Cu2SnSeS2 (Cc)

Cu2SnSeS2 was modelled from Cu2GeSe3 (Cc) by replacing 66.7% of the Se by S in an ordered pattern, then replacing Ge by Sn.

Method
The geometry is from PBEsol (420 eV cutoff) under symmetry constraints. Values from the hybrid HSE06, the machine-learned potential PET-OMAD-S and r2SCAN follow a separate relaxation.

Computing times, on virtual CPUs of a shared AMD EPYC server
Method | k-points | One run
PBEsol | 6×6×5 | 2.5 min on 1 CPU
r2SCAN | 6×6×5 | 2.3 min on 1 CPU
r2SCANh | 3×3×3 | 1.9 min on 2 CPUs
HSE06 | 6×6×5 | 2.1 min on 8 CPUs
PET-OMAD-S | n/a | under 1 s on 1 CPU
One run is the wall time to compute the 12-atom cell from scratch, at fixed geometry with those k-points, plus any analysis of its bands, orbitals and charges, which differs between methods. Semilocal runs correct the energies, forces and stresses of r2SCANh for a coarse k-mesh, and a single run's time leaves them out.

The formation energy's elemental references include the S8 molecule.

Properties
Property | PBEsol | HSE06 | PET-OMAD-S | r2SCAN
Band gap (eV) | 0.00 | 0.57 | n/a | n/a
Formation energy (eV/atom) | −0.330 | −0.419 | −0.328 | −0.401
Volume per atom (Å³) | 20.57 | 21.37 | 20.55 | 21.03
Bulk modulus (GPa) | 74 | n/a | 70 | 70
Harmonic-mean electron mass (m_e) | n/a | 0.103 | n/a | n/a
Harmonic-mean hole mass (m_e) | n/a | 0.25 | n/a | n/a
Shear modulus (GPa) | 26 | n/a | 23 | 28
Debye temperature from elasticity (K) | 274 | n/a | 254 | 282
Highest TO phonon at Γ (cm⁻¹) | 332 | n/a | 328 | 339

It has no band gap in PBEsol.

Stability
At 0 K, PBEsol finds no imaginary vibration at the zone centre.

Structure
The crystal is monoclinic, Cc (No. 9), with a = 6.714 Å, b = 11.596 Å, c = 6.731 Å, β = 109.6°. Its sites are Cu 4a (0.013, 0.0914, 0.017), 4a (0.018, 0.2578, 0.495); Sn 4a (0.016, 0.4085, 0.016); S 4a (0.371, 0.0930, 0.116), 4a (0.375, 0.7406, 0.140); Se 4a (0.418, 0.4135, 0.140). Sn has 3 S at 2.43 to 2.54 and 1 Se at 2.54 Å.